Relaxed structures: Ge5Si

In Ge5Si, one Si atom in 6 (site 2 of 2) was replaced by B, P or As. All runs used one cell of 36 atoms, in which the atoms and the lattice relaxed.

Ge5Si (P3m1), relaxed in r2SCAN (VASP):
{"group": "P3m1", "cell": {"a": 3.963, "c": 19.658}, "sites": [["Ge", "1a", 0, 0, 0.0221], ["Ge", "1a", 0, 0, 0.3536], ["Ge", "1a", 0, 0, 0.479], ["Ge", "1a", 0, 0, 0.6905], ["Ge", "1b", "1/3", "2/3", 0.1849], ["Ge", "1b", "1/3", "2/3", 0.3107], ["Ge", "1b", "1/3", "2/3", 0.5218], ["Ge", "1b", "1/3", "2/3", 0.6472], ["Ge", "1b", "1/3", "2/3", 0.8533], ["Ge", "1b", "1/3", "2/3", 0.9788], ["Si", "1a", 0, 0, 0.1449], ["Si", "1a", 0, 0, 0.8132]]}

Ge5Si (P3m1), relaxed in PBEsol (GPAW):
{"group": "P3m1", "cell": {"a": 3.973, "c": 19.664}, "sites": [["Ge", "1a", 0, 0, 0.3095], ["Ge", "1a", 0, 0, 0.5211], ["Ge", "1a", 0, 0, 0.6466], ["Ge", "1a", 0, 0, 0.978], ["Ge", "1b", "1/3", "2/3", 0.0211], ["Ge", "1b", "1/3", "2/3", 0.1467], ["Ge", "1b", "1/3", "2/3", 0.3527], ["Ge", "1b", "1/3", "2/3", 0.4781], ["Ge", "1b", "1/3", "2/3", 0.6895], ["Ge", "1b", "1/3", "2/3", 0.8152], ["Si", "1a", 0, 0, 0.1865], ["Si", "1a", 0, 0, 0.855]]}

B substituting for Si (site 2 of 2) in Ge5Si (P3m1), 1 in 6, relaxed in r2SCAN (VASP):
{"group": "P31m", "cell": {"a": 6.805, "c": 19.543}, "sites": [["B", "1a", 0, 0, 0.8131], ["Ge", "1a", 0, 0, 0.0228], ["Ge", "1a", 0, 0, 0.353], ["Ge", "1a", 0, 0, 0.4784], ["Ge", "1a", 0, 0, 0.7045], ["Ge", "2b", "1/3", "2/3", 0.0183], ["Ge", "2b", "1/3", "2/3", 0.3552], ["Ge", "2b", "1/3", "2/3", 0.4811], ["Ge", "2b", "1/3", "2/3", 0.6925], ["Ge", "3c", 0, 0.665, 0.184], ["Ge", "3c", 0, 0.665, 0.3102], ["Ge", "3c", 0, 0.6695, 0.5248], ["Ge", "3c", 0, 0.6714, 0.9743], ["Ge", "3c", 0, 0.674, 0.6502], ["Ge", "3c", 0, 0.6992, 0.8483], ["Si", "1a", 0, 0, 0.1451], ["Si", "2b", "1/3", "2/3", 0.1419], ["Si", "2b", "1/3", "2/3", 0.815]]}

B substituting for Si (site 2 of 2) in Ge5Si (P3m1), 1 in 6, relaxed in PBEsol (GPAW):
{"group": "P31m", "cell": {"a": 6.812, "c": 19.566}, "sites": [["B", "1a", 0, 0, 0.8132], ["Ge", "1a", 0, 0, 0.023], ["Ge", "1a", 0, 0, 0.3527], ["Ge", "1a", 0, 0, 0.4781], ["Ge", "1a", 0, 0, 0.7051], ["Ge", "2b", "1/3", "2/3", 0.0178], ["Ge", "2b", "1/3", "2/3", 0.3555], ["Ge", "2b", "1/3", "2/3", 0.4813], ["Ge", "2b", "1/3", "2/3", 0.6928], ["Ge", "3c", 0, 0.6644, 0.184], ["Ge", "3c", 0, 0.6646, 0.3101], ["Ge", "3c", 0, 0.67, 0.5251], ["Ge", "3c", 0, 0.6718, 0.9738], ["Ge", "3c", 0, 0.6745, 0.6505], ["Ge", "3c", 0, 0.7009, 0.8478], ["Si", "1a", 0, 0, 0.1454], ["Si", "2b", "1/3", "2/3", 0.1415], ["Si", "2b", "1/3", "2/3", 0.8155]]}

P substituting for Si (site 2 of 2) in Ge5Si (P3m1), 1 in 6, spin-polarized, relaxed in r2SCAN (VASP):
{"group": "P31m", "cell": {"a": 6.883, "c": 19.601}, "sites": [["Ge", "1a", 0, 0, 0.0223], ["Ge", "1a", 0, 0, 0.3528], ["Ge", "1a", 0, 0, 0.4787], ["Ge", "1a", 0, 0, 0.6907], ["Ge", "2b", "1/3", "2/3", 0.0214], ["Ge", "2b", "1/3", "2/3", 0.3537], ["Ge", "2b", "1/3", "2/3", 0.4797], ["Ge", "2b", "1/3", "2/3", 0.6903], ["Ge", "3c", 0, 0.6638, 0.853], ["Ge", "3c", 0, 0.6659, 0.6481], ["Ge", "3c", 0, 0.6661, 0.1846], ["Ge", "3c", 0, 0.6662, 0.3109], ["Ge", "3c", 0, 0.6678, 0.9789], ["Ge", "3c", 0, 0.6678, 0.5222], ["P", "1a", 0, 0, 0.8136], ["Si", "1a", 0, 0, 0.1455], ["Si", "2b", "1/3", "2/3", 0.1447], ["Si", "2b", "1/3", "2/3", 0.8121]]}

P substituting for Si (site 2 of 2) in Ge5Si (P3m1), 1 in 6, spin-polarized, relaxed in PBEsol (GPAW):
{"group": "P31m", "cell": {"a": 6.893, "c": 19.629}, "sites": [["Ge", "1a", 0, 0, 0.0227], ["Ge", "1a", 0, 0, 0.3526], ["Ge", "1a", 0, 0, 0.4786], ["Ge", "1a", 0, 0, 0.6906], ["Ge", "2b", "1/3", "2/3", 0.0212], ["Ge", "2b", "1/3", "2/3", 0.3537], ["Ge", "2b", "1/3", "2/3", 0.4797], ["Ge", "2b", "1/3", "2/3", 0.6902], ["Ge", "3c", 0, 0.6651, 0.8531], ["Ge", "3c", 0, 0.6659, 0.1846], ["Ge", "3c", 0, 0.666, 0.648], ["Ge", "3c", 0, 0.666, 0.3108], ["Ge", "3c", 0, 0.668, 0.5221], ["Ge", "3c", 0, 0.6682, 0.979], ["P", "1a", 0, 0, 0.8135], ["Si", "1a", 0, 0, 0.1458], ["Si", "2b", "1/3", "2/3", 0.1446], ["Si", "2b", "1/3", "2/3", 0.8122]]}

As substituting for Si (site 2 of 2) in Ge5Si (P3m1), 1 in 6, spin-polarized, relaxed in r2SCAN (VASP):
{"group": "P31m", "cell": {"a": 6.897, "c": 19.662}, "sites": [["As", "1a", 0, 0, 0.8139], ["Ge", "1a", 0, 0, 0.0216], ["Ge", "1a", 0, 0, 0.3534], ["Ge", "1a", 0, 0, 0.479], ["Ge", "1a", 0, 0, 0.6865], ["Ge", "2b", "1/3", "2/3", 0.023], ["Ge", "2b", "1/3", "2/3", 0.3531], ["Ge", "2b", "1/3", "2/3", 0.4786], ["Ge", "2b", "1/3", "2/3", 0.6901], ["Ge", "3c", 0, 0.6525, 0.8548], ["Ge", "3c", 0, 0.6645, 0.6468], ["Ge", "3c", 0, 0.6653, 0.98], ["Ge", "3c", 0, 0.6664, 0.5212], ["Ge", "3c", 0, 0.6669, 0.1849], ["Ge", "3c", 0, 0.667, 0.3109], ["Si", "1a", 0, 0, 0.1449], ["Si", "2b", "1/3", "2/3", 0.1457], ["Si", "2b", "1/3", "2/3", 0.8122]]}

As substituting for Si (site 2 of 2) in Ge5Si (P3m1), 1 in 6, spin-polarized, relaxed in PBEsol (GPAW):
{"group": "P31m", "cell": {"a": 6.907, "c": 19.694}, "sites": [["As", "1a", 0, 0, 0.8136], ["Ge", "1a", 0, 0, 0.0219], ["Ge", "1a", 0, 0, 0.3533], ["Ge", "1a", 0, 0, 0.479], ["Ge", "1a", 0, 0, 0.6863], ["Ge", "2b", "1/3", "2/3", 0.023], ["Ge", "2b", "1/3", "2/3", 0.353], ["Ge", "2b", "1/3", "2/3", 0.4785], ["Ge", "2b", "1/3", "2/3", 0.69], ["Ge", "3c", 0, 0.654, 0.8549], ["Ge", "3c", 0, 0.6642, 0.6467], ["Ge", "3c", 0, 0.6656, 0.9801], ["Ge", "3c", 0, 0.6663, 0.5212], ["Ge", "3c", 0, 0.6669, 0.1849], ["Ge", "3c", 0, 0.667, 0.3108], ["Si", "1a", 0, 0, 0.145], ["Si", "2b", "1/3", "2/3", 0.1457], ["Si", "2b", "1/3", "2/3", 0.8122]]}
